Relaxed structures: SbNbBi2I2

In SbNbBi2I2, every I atom was replaced by F or Br. Each began in the structure of SbNbBi2I2, and the atoms and the lattice relaxed within its symmetry.

SbNbBi2Br2 (P-6m2), held on the lattice of SbNbBi2I2, relaxed in PBE+D3(BJ) (VASP):
{"group": "P-6m2", "cell": {"a": 3.616, "c": 15.049}, "sites": [["Bi", "2i", "2/3", "1/3", 0.3551], ["Br", "2h", "1/3", "2/3", 0.1459], ["Nb", "1b", 0, 0, 0.5], ["Sb", "1a", 0, 0, 0]]}
